Relaxed structures: CaTa2O6

One point defect at a time was put into CaTa2O6: Ca vacancy; Ta vacancy. The perfect cell has 36 atoms. Its lattice was held, and the atoms relaxed.

A neutral Ca vacancy in CaTa2O6 (C2/m), 36-atom cell, spin-polarized, relaxed in HSE06:
{"group": "C2/m", "cell": {"a": 14.532, "b": 7.642, "c": 9.982, "beta": 116.21}, "sites": [["Ca", "2b", 0, 0.5, 0], ["Ca", "4h", 0, 0.2527, 0.5], ["O", "4i", 0.0591, 0, 0.6603], ["O", "4i", 0.0639, 0.5, 0.6599], ["O", "4i", 0.1687, 0, 0.9802], ["O", "4i", 0.1698, 0.5, 0.9818], ["O", "4i", 0.2075, 0, 0.2923], ["O", "4i", 0.2209, 0.5, 0.3077], ["O", "8j", 0.0554, 0.2815, 0.1762], ["O", "8j", 0.1575, 0.2495, 0.4894], ["O", "8j", 0.2201, 0.2498, 0.7938], ["Ta", "4i", 0.1887, 0, 0.8028], ["Ta", "4i", 0.192, 0.5, 0.8083], ["Ta", "8j", 0.1802, 0.2509, 0.3214]]}

A neutral Ca vacancy in CaTa2O6 (C2/m), 36-atom cell, spin-polarized, relaxed in PBEsol:
{"group": "C2/m", "cell": {"a": 14.451, "b": 7.623, "c": 9.962, "beta": 116.34}, "sites": [["Ca", "2b", 0, 0.5, 0], ["Ca", "4h", 0, 0.2525, 0.5], ["O", "4i", 0.0594, 0, 0.6592], ["O", "4i", 0.0654, 0.5, 0.6598], ["O", "4i", 0.1577, 0.5, 0.9831], ["O", "4i", 0.1612, 0, 0.9825], ["O", "4i", 0.2088, 0, 0.2921], ["O", "4i", 0.2197, 0.5, 0.3045], ["O", "8j", 0.056, 0.2796, 0.1756], ["O", "8j", 0.1579, 0.2468, 0.4886], ["O", "8j", 0.2201, 0.2498, 0.7998], ["Ta", "4i", 0.1881, 0, 0.8178], ["Ta", "4i", 0.1921, 0.5, 0.8233], ["Ta", "8j", 0.1847, 0.2495, 0.3215]]}

A neutral Ca vacancy in CaTa2O6 (C2/m), 36-atom cell, spin-polarized, relaxed in r2SCAN:
{"group": "C2/m", "cell": {"a": 14.482, "b": 7.634, "c": 9.972, "beta": 116.11}, "sites": [["Ca", "2b", 0, 0.5, 0], ["Ca", "4h", 0, 0.2528, 0.5], ["O", "4i", 0.0575, 0, 0.6598], ["O", "4i", 0.0627, 0.5, 0.6596], ["O", "4i", 0.1672, 0.5, 0.9813], ["O", "4i", 0.1678, 0, 0.9802], ["O", "4i", 0.2069, 0, 0.2922], ["O", "4i", 0.2197, 0.5, 0.3064], ["O", "8j", 0.0528, 0.2804, 0.1763], ["O", "8j", 0.1572, 0.2499, 0.4901], ["O", "8j", 0.2201, 0.2498, 0.7947], ["Ta", "4i", 0.1879, 0, 0.8035], ["Ta", "4i", 0.1914, 0.5, 0.8092], ["Ta", "8j", 0.179, 0.2509, 0.3209]]}

A neutral Ca vacancy in CaTa2O6 (C2/m), 36-atom cell, spin-polarized, relaxed in r2SCAN+rVV10:
{"group": "C2/m", "cell": {"a": 14.388, "b": 7.617, "c": 9.931, "beta": 116.04}, "sites": [["Ca", "2b", 0, 0.5, 0], ["Ca", "4h", 0, 0.2526, 0.5], ["O", "4i", 0.0563, 0, 0.6597], ["O", "4i", 0.0614, 0.5, 0.6594], ["O", "4i", 0.1663, 0, 0.9807], ["O", "4i", 0.1672, 0.5, 0.9822], ["O", "4i", 0.2069, 0, 0.2925], ["O", "4i", 0.2187, 0.5, 0.3056], ["O", "8j", 0.0507, 0.2792, 0.1763], ["O", "8j", 0.1573, 0.2493, 0.4913], ["O", "8j", 0.2202, 0.2497, 0.7954], ["Ta", "4i", 0.1874, 0, 0.8041], ["Ta", "4i", 0.1909, 0.5, 0.8091], ["Ta", "8j", 0.1781, 0.2507, 0.3204]]}

A neutral Ta vacancy in CaTa2O6 (C2/m), 36-atom cell, spin-polarized, relaxed in HSE06:
35
Lattice="0 7.6418 0 3.2093 3.8209 -6.5187 -9.9817 0 -0.0007" pbc="T T T"
Ca -6.613 3.821 -6.417
Ca -6.868 7.642 -6.315
O -0.685 3.821 -5.915
O -0.678 7.642 -5.691
O -5.512 5.859 -5.632
O -5.512 9.425 -5.632
O 1.862 3.821 -4.684
O -2.931 5.802 -4.402
O 2.006 7.642 -4.401
O -2.931 9.481 -4.402
Ta 0.132 3.821 -4.311
Ta 0.18 7.642 -4.072
Ta -4.77 5.705 -3.969
Ta -4.77 9.579 -3.969
O -5.003 3.821 -3.843
O -0.146 5.699 -3.731
O -0.146 9.585 -3.731
O -5.168 7.642 -3.536
O -1.511 3.821 -2.84
O -1.534 7.642 -2.795
O -6.384 1.851 -2.588
O -6.384 5.791 -2.588
Ta -1.953 1.92 -2.433
Ta -1.953 5.721 -2.433
Ta -6.996 7.642 -2.347
O -7.179 3.821 -2.089
O -3.734 1.969 -1.953
O -3.734 5.672 -1.953
O -8.848 7.642 -2.049
O -8.324 3.821 -1.833
O -1.1 1.945 -0.83
O -1.1 5.697 -0.83
O -6.416 7.642 -0.611
Ca -5.092 1.825 -0.04
Ca -5.092 5.817 -0.04

A neutral Ta vacancy in CaTa2O6 (C2/m), 36-atom cell, spin-polarized, relaxed in PBEsol:
35
Lattice="0 7.6233 0 3.2045 3.8116 -6.476 -9.9619 0 0.0019" pbc="T T T"
Ca -6.558 3.812 -6.355
Ca -6.837 7.623 -6.31
O -0.7 3.812 -5.876
O -0.701 7.623 -5.674
O -5.49 5.868 -5.607
O -5.49 9.379 -5.607
O 1.876 3.812 -4.69
O -2.918 5.78 -4.367
O 2.02 7.623 -4.392
O -2.918 9.466 -4.367
Ta 0.147 3.812 -4.274
Ta 0.185 7.623 -4.058
Ta -4.762 5.695 -3.928
Ta -4.762 9.552 -3.928
O -5.015 3.812 -3.837
O -0.135 5.687 -3.7
O -0.135 9.56 -3.7
O -5.167 7.623 -3.477
O -1.497 3.812 -2.788
O -1.538 7.623 -2.785
O -6.395 1.883 -2.554
O -6.395 5.741 -2.554
Ta -1.948 1.912 -2.401
Ta -1.948 5.711 -2.401
Ta -6.983 7.623 -2.33
O -7.134 3.812 -2.135
O -8.84 7.623 -2.034
O -3.738 1.965 -1.918
O -8.316 3.812 -1.921
O -3.738 5.658 -1.918
O -1.085 1.914 -0.792
O -1.085 5.709 -0.792
O -6.415 7.623 -0.58
Ca -5.098 1.82 -0.028
Ca -5.098 5.803 -0.028

A neutral Ta vacancy in CaTa2O6 (C2/m), 36-atom cell, spin-polarized, relaxed in r2SCAN:
35
Lattice="0 7.634 0 3.1968 3.817 -6.4974 -9.9724 0 -0.0152" pbc="T T T"
Ca -6.576 3.817 -6.387
Ca 3.109 7.634 -6.335
O -0.693 3.817 -5.903
O -0.694 7.634 -5.699
O -5.491 5.881 -5.645
O -5.491 9.387 -5.645
O 1.873 3.817 -4.676
O -2.925 5.783 -4.391
O 2.009 7.634 -4.404
O -2.925 9.485 -4.391
Ta 0.14 3.817 -4.298
Ta 0.178 7.634 -4.081
Ta -4.769 5.702 -3.969
Ta -4.769 9.566 -3.969
O -5.036 3.817 -3.878
O -0.143 5.696 -3.718
O -0.143 9.572 -3.718
O -5.156 7.634 -3.512
O -1.494 3.817 -2.794
O -1.55 7.634 -2.8
O -6.395 1.86 -2.59
O -6.395 5.775 -2.59
Ta -1.953 1.915 -2.407
Ta -1.953 5.719 -2.407
Ta -7 7.634 -2.346
O -7.183 3.817 -2.115
O -8.855 7.634 -2.058
O -3.741 1.98 -1.942
O -8.354 3.817 -1.884
O -3.741 5.654 -1.942
O -1.102 1.911 -0.797
O -1.102 5.723 -0.797
O -6.437 7.634 -0.598
Ca -5.105 1.828 -0.045
Ca -5.105 5.806 -0.045

A neutral Ta vacancy in CaTa2O6 (C2/m), 36-atom cell, spin-polarized, relaxed in r2SCAN+rVV10:
35
Lattice="0 7.6171 0 3.176 3.8085 -6.4552 -9.9311 0 -0.0267" pbc="T T T"
Ca -6.517 3.809 -6.332
Ca 3.084 7.617 -6.324
O -0.697 3.809 -5.885
O -0.703 7.617 -5.684
O -5.447 5.899 -5.638
O -5.447 9.335 -5.638
O 1.871 3.809 -4.639
O -2.904 5.755 -4.365
O 2.006 7.617 -4.383
O -2.904 9.48 -4.365
Ta 0.135 3.809 -4.279
Ta 0.172 7.617 -4.067
Ta -4.75 5.691 -3.954
Ta -4.75 9.543 -3.954
O -5.052 3.809 -3.908
O -0.145 5.684 -3.694
O -0.145 9.55 -3.694
O -5.127 7.617 -3.475
O -1.56 7.617 -2.794
O -1.462 3.809 -2.742
O -6.381 1.862 -2.578
O -6.381 5.755 -2.578
Ta -1.945 1.908 -2.381
Ta -1.945 5.709 -2.381
Ta -6.984 7.617 -2.34
O -7.147 3.809 -2.107
O -8.84 7.617 -2.059
O -3.738 1.997 -1.935
O -8.322 3.809 -1.893
O -3.738 5.62 -1.935
O -1.106 1.88 -0.766
O -1.106 5.737 -0.766
O -6.444 7.617 -0.585
Ca -5.104 1.828 -0.057
Ca -5.104 5.789 -0.057
